Monoclinic CaNiF5 from first principles

The starting structure is Materials Project mp-1389691.

VASP relaxed the atoms and the lattice in PBE+U, with PBE PAW potentials (F, Ca_pv, Ni_pv), a 520 eV cutoff, Gaussian smearing of 0.05 eV, U = 6.2 eV on Ni d and 5×3×2 k-points along the computed cell's own vectors. r2SCAN was run once at that geometry, with no U, from the same starting spins. The spins are collinear and spin–orbit coupling is left out, so no moment has an orbital part. An atom's moment is the part within a sphere round it, so the atoms' moments needn't add up to the cell's. In a test, such moments on V to Ni lay typically 0.2 to 0.4 μB from measured ordered moments. In a test, a search of spin orders like the one below ended with antiparallel spins for three in four known antiferromagnets, and with parallel ones for seven in eight ferromagnets.

Computing times, on virtual CPUs of a shared server
Method | k-points | Work | Runs | Total CPU time
PBE+U (VASP) | 5×3×2 | 1 cell of 28 atoms, relaxed | 21 | 47 h
r2SCAN (VASP) | 5×3×2 | 1 cell of 28 atoms, fixed geometry | 1 | 6.4 h
A total includes any relaxation, mostly from another method's geometry, and further runs for band edges, spin states, other properties or references, whose cells and meshes can differ.

The PBE+U formation energy is against the pure elements, each relaxed by the same method but with no U on Ni. It includes the fitted corrections of Wang et al. (2021) that the Materials Project uses: −0.462 eV for each F and −2.541 eV for each Ni. In a test on known compounds, such values lay typically 0.05 eV per atom from measured enthalpies, and over 0.18 in one case of ten. It doesn't show whether the crystal is stable against other compounds.

The crystal is monoclinic (C2/c). Its 28-atom cell in extended XYZ format, in Å:
28
Lattice="-4.5013 3.2195 0.0174 3.2334 0 -6.9415 -4.5013 -9.6585 0.0174" pbc="T T T"
F -2.076 -9.15 -5.189
F -3.693 -3.728 -1.718
F -4.104 -6.553 -6.105
F -4.55 -3.334 -4.255
F -2.689 -5.114 -3.656
F -1.463 -5.114 -6.721
F -3.08 -7.764 -3.25
F -4.306 -7.764 -0.186
F -5.721 -6.325 -2.634
F -6.166 -3.105 -0.785
F -2.076 -2.711 -5.189
F -3.693 2.711 -1.718
F 0.397 -3.334 -6.122
F -0.048 -0.114 -4.273
F -2.689 1.325 -3.656
F -1.463 1.325 -6.721
F -3.08 -1.325 -3.25
F -4.306 -1.325 -0.186
F -1.219 -3.105 -2.651
F -1.665 0.114 -0.802
Ca -3.693 -6.132 -1.718
Ca -2.076 -6.746 -5.189
Ca -3.693 0.307 -1.718
Ca -2.076 -0.307 -5.189
Ni 1.617 0 -3.471
Ni 0 0 0
Ni -2.885 -3.219 -3.453
Ni -4.501 -3.219 0.017

Spin moments in μB, in the same order of atoms:
PBE+U: 0.00 0.00 −0.13 −0.13 −0.10 0.10 0.10 −0.10 0.13 0.13 0.00 0.00 0.13 0.13 0.10 −0.10 −0.10 0.10 −0.13 −0.13 0.02 −0.02 −0.02 0.02 2.33 −2.33 −2.33 2.33
r2SCAN: 0.00 0.01 0.17 0.16 0.11 0.00 −0.11 0.11 −0.16 0.04 0.01 0.00 0.04 −0.16 −0.11 0.11 0.11 0.00 0.16 0.17 −0.01 0.02 0.02 −0.01 −2.19 2.20 2.19 −0.91

Net spin moment of the 28-atom cell: PBE+U gives 0.00 μB, r2SCAN gives 2.00 μB
Formation energy: PBE+U gives −2.934 eV/atom
Volume: PBE+U gives 14.34 Å³ per atom

In PBE+U the state given has antiparallel spins that cancel, and a gap at the computed k-points. Its spins started with sizes of 3 μB on Ni. The cell was doubled to hold this order. The crystal was first relaxed from a start with parallel spins, and two other patterns of signs were then tried at that geometry. The lower lay 36 meV per atom of Ni below the first state, so it was relaxed in its turn and is the one given. The first had parallel spins, with a net moment of 12.01 μB for this cell. An order that wasn't tried may lie lower. The same was done from low starting moments on Ni, which ended 10 meV per atom higher, with up to 1.0 μB on Ni. The relaxation kept the symmetry of the atoms and their starting spins. Any distortions of under 0.02 Å were then averaged out. r2SCAN reached another spin state than PBE+U did.